Relaxed structures: C8H9NOS

Hydrostatic pressure was applied to C8H9NOS. The atoms and the lattice relaxed at each pressure.

C8H9NOS (P-1), relaxed in HSE06+D3 (VASP):
{"group": "P-1", "cell": {"a": 5.761, "b": 8.196, "c": 9.63, "alpha": 64.95, "beta": 76.47, "gamma": 83.86}, "sites": [["C", "2i", 0.0015, 0.7166, 0.0124], ["C", "2i", 0.0679, 0.206, 0.7269], ["C", "2i", 0.1386, 0.7047, 0.2341], ["C", "2i", 0.1727, 0.6663, 0.1035], ["C", "2i", 0.2039, 0.1935, 0.9482], ["C", "2i", 0.2388, 0.1539, 0.8187], ["C", "2i", 0.2809, 0.2066, 0.474], ["C", "2i", 0.3466, 0.6436, 0.6382], ["H", "2i", 0.0273, 0.6873, 0.9104], ["H", "2i", 0.0291, 0.918, 0.402], ["H", "2i", 0.2443, 0.765, 0.6333], ["H", "2i", 0.25, 0.5591, 0.6098], ["H", "2i", 0.2708, 0.6652, 0.3064], ["H", "2i", 0.3331, 0.5961, 0.0731], ["H", "2i", 0.3372, 0.1527, 0.0196], ["H", "2i", 0.3849, 0.5693, 0.7546], ["H", "2i", 0.3958, 0.0808, 0.7885], ["N", "2i", 0.0967, 0.1626, 0.5959], ["O", "2i", 0.4374, 0.3107, 0.4784], ["S", "2i", 0.3055, 0.1426, 0.3284]]}

C8H9NOS (P-1), relaxed in rVV10 (our DFT code):
{"group": "P-1", "cell": {"a": 5.688, "b": 8.15, "c": 9.439, "alpha": 114.47, "beta": 97.29, "gamma": 96.87}, "sites": [["C", "2i", 0.0056, 0.2765, 0.9932], ["C", "2i", 0.0657, 0.0636, 0.2706], ["C", "2i", 0.1472, 0.0646, 0.7677], ["C", "2i", 0.182, 0.2348, 0.9001], ["C", "2i", 0.206, 0.853, 0.0456], ["C", "2i", 0.2421, 0.0231, 0.1768], ["C", "2i", 0.2844, 0.3185, 0.5262], ["C", "2i", 0.3345, 0.7179, 0.3594], ["H", "2i", 0.0315, 0.4086, 0.0963], ["H", "2i", 0.0333, 0.6814, 0.5987], ["H", "2i", 0.2326, 0.5998, 0.3669], ["H", "2i", 0.2357, 0.8309, 0.3885], ["H", "2i", 0.283, 0.0311, 0.6937], ["H", "2i", 0.3435, 0.8211, 0.9729], ["H", "2i", 0.3468, 0.3354, 0.9301], ["H", "2i", 0.3757, 0.6766, 0.2405], ["H", "2i", 0.4039, 0.1262, 0.2069], ["N", "2i", 0.0953, 0.2394, 0.4035], ["O", "2i", 0.4437, 0.2078, 0.5214], ["S", "2i", 0.3107, 0.5313, 0.6741]]}

C8H9NOS (P-1), relaxed in r2SCAN+D3(BJ) (our DFT code):
{"group": "P-1", "cell": {"a": 5.693, "b": 8.138, "c": 9.429, "alpha": 114.54, "beta": 97.64, "gamma": 96.56}, "sites": [["C", "2i", 0.0038, 0.2742, 0.992], ["C", "2i", 0.0663, 0.0643, 0.271], ["C", "2i", 0.1449, 0.0632, 0.7678], ["C", "2i", 0.1789, 0.2326, 0.8996], ["C", "2i", 0.2057, 0.8547, 0.0472], ["C", "2i", 0.2412, 0.024, 0.178], ["C", "2i", 0.2845, 0.3179, 0.5249], ["C", "2i", 0.3379, 0.7177, 0.3613], ["H", "2i", 0.0296, 0.4056, 0.0948], ["H", "2i", 0.0325, 0.6826, 0.5977], ["H", "2i", 0.2369, 0.6, 0.3679], ["H", "2i", 0.2387, 0.8297, 0.3895], ["H", "2i", 0.2799, 0.0297, 0.6946], ["H", "2i", 0.3419, 0.8235, 0.9749], ["H", "2i", 0.3423, 0.3326, 0.93], ["H", "2i", 0.3793, 0.6769, 0.2434], ["H", "2i", 0.4012, 0.1267, 0.2084], ["N", "2i", 0.0958, 0.239, 0.4033], ["O", "2i", 0.4436, 0.2093, 0.5198], ["S", "2i", 0.3096, 0.5291, 0.6719]]}

C8H9NOS (P-1), at 1.5 GPa, relaxed in HSE06+D3 (VASP):
{"group": "P-1", "cell": {"a": 5.525, "b": 7.978, "c": 9.235, "alpha": 114.07, "beta": 97.66, "gamma": 97.33}, "sites": [["C", "2i", 0.0147, 0.2838, 0.9993], ["C", "2i", 0.0598, 0.0603, 0.2656], ["C", "2i", 0.1569, 0.071, 0.7722], ["C", "2i", 0.1934, 0.2433, 0.9052], ["C", "2i", 0.2009, 0.8487, 0.0392], ["C", "2i", 0.2385, 0.0208, 0.1709], ["C", "2i", 0.2854, 0.3155, 0.5233], ["C", "2i", 0.3279, 0.722, 0.3623], ["H", "2i", 0.0375, 0.6822, 0.6033], ["H", "2i", 0.042, 0.4175, 0.1032], ["H", "2i", 0.2232, 0.5998, 0.3669], ["H", "2i", 0.2253, 0.8346, 0.3924], ["H", "2i", 0.2947, 0.0378, 0.6973], ["H", "2i", 0.3406, 0.8179, 0.9658], ["H", "2i", 0.3618, 0.3465, 0.9352], ["H", "2i", 0.3679, 0.6841, 0.242], ["H", "2i", 0.4036, 0.1265, 0.201], ["N", "2i", 0.0922, 0.2376, 0.399], ["O", "2i", 0.4469, 0.2049, 0.518], ["S", "2i", 0.3156, 0.5271, 0.6739]]}

C8H9NOS (P-1), at 1.5 GPa, relaxed in r2SCAN+D3(BJ) (our DFT code):
{"group": "P-1", "cell": {"a": 5.495, "b": 7.906, "c": 9.087, "alpha": 113.31, "beta": 97.3, "gamma": 97.65}, "sites": [["C", "2i", 0.0168, 0.2857, 0.0015], ["C", "2i", 0.0574, 0.0586, 0.265], ["C", "2i", 0.1628, 0.0725, 0.7733], ["C", "2i", 0.1987, 0.2451, 0.907], ["C", "2i", 0.2017, 0.8471, 0.0374], ["C", "2i", 0.2393, 0.0192, 0.17], ["C", "2i", 0.2871, 0.3143, 0.523], ["C", "2i", 0.3227, 0.7217, 0.3625], ["H", "2i", 0.0412, 0.6836, 0.6017], ["H", "2i", 0.0437, 0.4194, 0.1056], ["H", "2i", 0.2176, 0.8334, 0.393], ["H", "2i", 0.2209, 0.5977, 0.3687], ["H", "2i", 0.3027, 0.0389, 0.6982], ["H", "2i", 0.3436, 0.8166, 0.9639], ["H", "2i", 0.3643, 0.6856, 0.2413], ["H", "2i", 0.3689, 0.3483, 0.9375], ["H", "2i", 0.4062, 0.1251, 0.2006], ["N", "2i", 0.0903, 0.2359, 0.3994], ["O", "2i", 0.4501, 0.203, 0.5164], ["S", "2i", 0.3179, 0.5275, 0.6748]]}

C8H9NOS (P-1), at 3 GPa, relaxed in HSE06+D3 (VASP):
{"group": "P-1", "cell": {"a": 5.402, "b": 7.823, "c": 8.999, "alpha": 113.26, "beta": 97.37, "gamma": 97.78}, "sites": [["C", "2i", 0.0223, 0.2905, 0.0043], ["C", "2i", 0.0551, 0.0578, 0.2622], ["C", "2i", 0.1671, 0.0748, 0.7742], ["C", "2i", 0.1987, 0.8436, 0.033], ["C", "2i", 0.2049, 0.2495, 0.908], ["C", "2i", 0.238, 0.0178, 0.1656], ["C", "2i", 0.2882, 0.3139, 0.5219], ["C", "2i", 0.318, 0.725, 0.3633], ["H", "2i", 0.0424, 0.6812, 0.6053], ["H", "2i", 0.0505, 0.4259, 0.1089], ["H", "2i", 0.2114, 0.8377, 0.3947], ["H", "2i", 0.2126, 0.599, 0.3676], ["H", "2i", 0.3077, 0.0405, 0.6976], ["H", "2i", 0.3419, 0.8123, 0.9583], ["H", "2i", 0.3592, 0.6903, 0.241], ["H", "2i", 0.3773, 0.3541, 0.9371], ["H", "2i", 0.4074, 0.1248, 0.1951], ["N", "2i", 0.0898, 0.237, 0.3968], ["O", "2i", 0.4523, 0.2012, 0.5151], ["S", "2i", 0.3216, 0.5266, 0.676]]}

C8H9NOS (P-1), at 3 GPa, relaxed in rVV10 (our DFT code):
{"group": "P-1", "cell": {"a": 5.399, "b": 7.803, "c": 8.938, "alpha": 112.63, "beta": 96.89, "gamma": 98.29}, "sites": [["C", "2i", 0.0257, 0.2928, 0.0064], ["C", "2i", 0.0524, 0.0564, 0.2615], ["C", "2i", 0.1738, 0.0764, 0.7753], ["C", "2i", 0.1989, 0.8419, 0.0313], ["C", "2i", 0.2118, 0.2517, 0.9099], ["C", "2i", 0.2388, 0.0166, 0.1647], ["C", "2i", 0.289, 0.3135, 0.5227], ["C", "2i", 0.312, 0.7251, 0.3622], ["H", "2i", 0.0461, 0.6813, 0.6045], ["H", "2i", 0.0536, 0.4285, 0.1112], ["H", "2i", 0.2042, 0.8378, 0.3946], ["H", "2i", 0.2083, 0.5974, 0.368], ["H", "2i", 0.3163, 0.0418, 0.6982], ["H", "2i", 0.3447, 0.8105, 0.9566], ["H", "2i", 0.3547, 0.6917, 0.2388], ["H", "2i", 0.3869, 0.3566, 0.9395], ["H", "2i", 0.411, 0.1237, 0.195], ["N", "2i", 0.0875, 0.2361, 0.3975], ["O", "2i", 0.4544, 0.1983, 0.5148], ["S", "2i", 0.3238, 0.5283, 0.6789]]}

C8H9NOS (P-1), at 3 GPa, relaxed in r2SCAN+D3(BJ) (our DFT code):
{"group": "P-1", "cell": {"a": 5.38, "b": 7.769, "c": 8.882, "alpha": 112.59, "beta": 97.11, "gamma": 98.11}, "sites": [["C", "2i", 0.0241, 0.2919, 0.0062], ["C", "2i", 0.0526, 0.0563, 0.2616], ["C", "2i", 0.1726, 0.0762, 0.7755], ["C", "2i", 0.1994, 0.8426, 0.0318], ["C", "2i", 0.2097, 0.251, 0.91], ["C", "2i", 0.2385, 0.0167, 0.1651], ["C", "2i", 0.2891, 0.3128, 0.5216], ["C", "2i", 0.314, 0.7247, 0.3635], ["H", "2i", 0.046, 0.6825, 0.6042], ["H", "2i", 0.0519, 0.4271, 0.111], ["H", "2i", 0.2056, 0.8365, 0.3949], ["H", "2i", 0.2113, 0.5974, 0.3695], ["H", "2i", 0.315, 0.0418, 0.6989], ["H", "2i", 0.3446, 0.8119, 0.9573], ["H", "2i", 0.3565, 0.6911, 0.2403], ["H", "2i", 0.384, 0.3555, 0.9399], ["H", "2i", 0.4095, 0.1239, 0.1955], ["N", "2i", 0.0877, 0.2355, 0.3969], ["O", "2i", 0.4542, 0.1994, 0.5139], ["S", "2i", 0.3232, 0.5268, 0.6769]]}

C8H9NOS (P-1), at 4.5 GPa, relaxed in HSE06+D3 (VASP):
{"group": "P-1", "cell": {"a": 5.311, "b": 7.707, "c": 8.832, "alpha": 112.63, "beta": 97.17, "gamma": 98.14}, "sites": [["C", "2i", 0.0283, 0.2952, 0.0078], ["C", "2i", 0.0517, 0.0562, 0.2599], ["C", "2i", 0.1748, 0.0773, 0.7757], ["C", "2i", 0.1971, 0.84, 0.0289], ["C", "2i", 0.2139, 0.2537, 0.9101], ["C", "2i", 0.2379, 0.0157, 0.1621], ["C", "2i", 0.2903, 0.313, 0.5208], ["C", "2i", 0.3107, 0.7271, 0.3642], ["H", "2i", 0.0459, 0.6801, 0.6069], ["H", "2i", 0.0575, 0.4318, 0.113], ["H", "2i", 0.2011, 0.8398, 0.3962], ["H", "2i", 0.2049, 0.5982, 0.3682], ["H", "2i", 0.3176, 0.042, 0.6978], ["H", "2i", 0.3429, 0.8083, 0.9532], ["H", "2i", 0.353, 0.6947, 0.2403], ["H", "2i", 0.3898, 0.3591, 0.9387], ["H", "2i", 0.4109, 0.1236, 0.1915], ["N", "2i", 0.0881, 0.2369, 0.3951], ["O", "2i", 0.4563, 0.1985, 0.5131], ["S", "2i", 0.3261, 0.5263, 0.6776]]}

C8H9NOS (P-1), at 4.5 GPa, relaxed in rVV10 (our DFT code):
{"group": "P-1", "cell": {"a": 5.319, "b": 7.702, "c": 8.797, "alpha": 112.16, "beta": 96.73, "gamma": 98.52}, "sites": [["C", "2i", 0.0301, 0.297, 0.0096], ["C", "2i", 0.0496, 0.0551, 0.2592], ["C", "2i", 0.1801, 0.0785, 0.7767], ["C", "2i", 0.1981, 0.8388, 0.0275], ["C", "2i", 0.2189, 0.2555, 0.9119], ["C", "2i", 0.2389, 0.0149, 0.1614], ["C", "2i", 0.2908, 0.3127, 0.5215], ["C", "2i", 0.3059, 0.7273, 0.3631], ["H", "2i", 0.0493, 0.6801, 0.6062], ["H", "2i", 0.0585, 0.4337, 0.115], ["H", "2i", 0.1954, 0.8399, 0.3962], ["H", "2i", 0.2019, 0.597, 0.3687], ["H", "2i", 0.3244, 0.0431, 0.6985], ["H", "2i", 0.3463, 0.8071, 0.952], ["H", "2i", 0.3497, 0.6956, 0.2385], ["H", "2i", 0.3968, 0.3611, 0.941], ["H", "2i", 0.414, 0.1228, 0.1915], ["N", "2i", 0.0861, 0.2362, 0.3958], ["O", "2i", 0.4576, 0.1957, 0.5127], ["S", "2i", 0.3277, 0.528, 0.6802]]}

C8H9NOS (P-1), at 4.5 GPa, relaxed in r2SCAN+D3(BJ) (our DFT code):
{"group": "P-1", "cell": {"a": 5.296, "b": 7.663, "c": 8.741, "alpha": 112.09, "beta": 96.98, "gamma": 98.35}, "sites": [["C", "2i", 0.0295, 0.2963, 0.0096], ["C", "2i", 0.0496, 0.055, 0.2592], ["C", "2i", 0.1794, 0.0784, 0.7769], ["C", "2i", 0.1979, 0.8393, 0.0278], ["C", "2i", 0.2177, 0.2549, 0.912], ["C", "2i", 0.2383, 0.0149, 0.1616], ["C", "2i", 0.2908, 0.3118, 0.5204], ["C", "2i", 0.3074, 0.7272, 0.3647], ["H", "2i", 0.0492, 0.6811, 0.6061], ["H", "2i", 0.0581, 0.4327, 0.115], ["H", "2i", 0.1963, 0.8391, 0.3971], ["H", "2i", 0.2045, 0.5973, 0.3703], ["H", "2i", 0.3235, 0.043, 0.6991], ["H", "2i", 0.3454, 0.8082, 0.9524], ["H", "2i", 0.3506, 0.6957, 0.2401], ["H", "2i", 0.3951, 0.3601, 0.9415], ["H", "2i", 0.4124, 0.1229, 0.1918], ["N", "2i", 0.0863, 0.2357, 0.395], ["O", "2i", 0.4575, 0.1965, 0.5117], ["S", "2i", 0.3273, 0.5264, 0.6784]]}
